Computed properties of Sc3ZnN (R-3c)

The starting structure is a calculated one from the Open Quantum Materials Database.

How was it computed?
Structure relaxed by r2SCAN in our DFT code. Relaxed separately: PBEsol (our DFT code) and the machine-learned potential PET-OMAD-S+D3(BJ).

Computing times, on virtual CPUs of a shared AMD EPYC server
Method | k-points | One run
r2SCAN (our DFT code) | 5×5×5 | 26 s on 1 CPU
r2SCAN (VASP) | 5×5×5 | not given
PBEsol (our DFT code) | 5×5×5 | 21 s on 1 CPU
r2SCAN+D3(BJ) (our DFT code) | 5×5×5 | 38 s on 1 CPU
HISS (our DFT code) | 3×3×3 | 46 s on 1 CPU
HSE06 (our DFT code) | 3×3×3 | 46 s on 1 CPU
PET-OMAD-S+D3(BJ) | n/a | under 1 s on 1 CPU
One run is the wall time to compute the 10-atom cell from scratch, at fixed geometry with those k-points, plus any analysis of its bands, orbitals and charges, which differs between methods.

Where are the atoms?
data_Sc3ZnN
_symmetry_space_group_name_H-M 'R-3c'
_symmetry_Int_Tables_number 167
_cell_length_a 6.179
_cell_length_b 6.179
_cell_length_c 15.178
_cell_angle_alpha 90
_cell_angle_beta 90
_cell_angle_gamma 120
loop_
_atom_site_label
_atom_site_fract_x
_atom_site_fract_y
_atom_site_fract_z
N1 0 0 0
Sc1 0 0.4535 0.25
Zn1 0 0 0.25

What does the calculation predict?
Property | Method and value
Formation energy (eV/atom) | r2SCAN gives −1.131, PBEsol gives −1.061, PET-OMAD-S+D3(BJ) gives −1.135
Volume per atom (Å³) | r2SCAN gives 16.73, PBEsol gives 16.33, PET-OMAD-S+D3(BJ) gives 15.81
Bulk modulus (GPa) | PBEsol gives 112
Shear modulus (GPa) | PBEsol gives 68
Debye temperature from elasticity (K) | PBEsol gives 514
Highest TO phonon at Γ (cm⁻¹) | PBEsol gives 487, PET-OMAD-S+D3(BJ) gives 520

It has no band gap in r2SCAN.

What is known of its stability?
At 0 K, PBEsol finds no imaginary vibration at the zone centre, though PET-OMAD-S+D3(BJ) finds a vibration that is very soft or unstable.